Relaxed structures: MnCoNi6

One point defect at a time was put into MnCoNi6: Mn vacancy; Ni-on-Mn antisite; Mn-on-Co antisite. The perfect cell has 32 atoms. Its lattice was held, and the atoms relaxed.

MnCoNi6 (P4/mmm), spin-polarized, relaxed in PBE:
{"group": "P4/mmm", "cell": {"a": 3.544, "c": 7.12}, "sites": [["Co", "1b", 0, 0, 0.5], ["Mn", "1a", 0, 0, 0], ["Ni", "1c", 0.5, 0.5, 0], ["Ni", "1d", 0.5, 0.5, 0.5], ["Ni", "4i", 0, 0.5, 0.2559]]}

A neutral Mn vacancy in MnCoNi6 (P4/mmm), 32-atom cell, spin-polarized, relaxed in PBE:
{"group": "I4/mmm", "cell": {"a": 7.089, "c": 14.24}, "sites": [["Co", "4d", 0, 0.5, 0.25], ["Co", "4e", 0, 0, 0.2497], ["Mn", "2b", 0, 0, 0.5], ["Mn", "4c", 0, 0.5, 0], ["Ni", "8f", 0.25, 0.25, 0.25], ["Ni", "8h", 0.2447, 0.2447, 0], ["Ni", "16n", 0, 0.2472, 0.1266], ["Ni", "16n", 0, 0.2506, 0.3728]]}

A neutral Ni-on-Mn antisite in MnCoNi6 (P4/mmm), 32-atom cell, spin-polarized, relaxed in PBE:
{"group": "I4/mmm", "cell": {"a": 7.089, "c": 14.24}, "sites": [["Co", "4d", 0, 0.5, 0.25], ["Co", "4e", 0, 0, 0.2502], ["Mn", "2b", 0, 0, 0.5], ["Mn", "4c", 0, 0.5, 0], ["Ni", "2a", 0, 0, 0], ["Ni", "8f", 0.25, 0.25, 0.25], ["Ni", "8h", 0.2475, 0.2475, 0], ["Ni", "16n", 0, 0.2492, 0.1272], ["Ni", "16n", 0, 0.2496, 0.3727]]}

A neutral Mn-on-Co antisite in MnCoNi6 (P4/mmm), 32-atom cell, spin-polarized, relaxed in PBE:
{"group": "I4/mmm", "cell": {"a": 7.089, "c": 14.24}, "sites": [["Co", "2b", 0, 0, 0.5], ["Co", "4c", 0, 0.5, 0], ["Mn", "2a", 0, 0, 0], ["Mn", "4d", 0, 0.5, 0.25], ["Mn", "4e", 0, 0, 0.2487], ["Ni", "8f", 0.25, 0.25, 0.25], ["Ni", "8h", 0.2473, 0.2473, 0.5], ["Ni", "16n", 0, 0.2491, 0.3776], ["Ni", "16n", 0, 0.2534, 0.123]]}
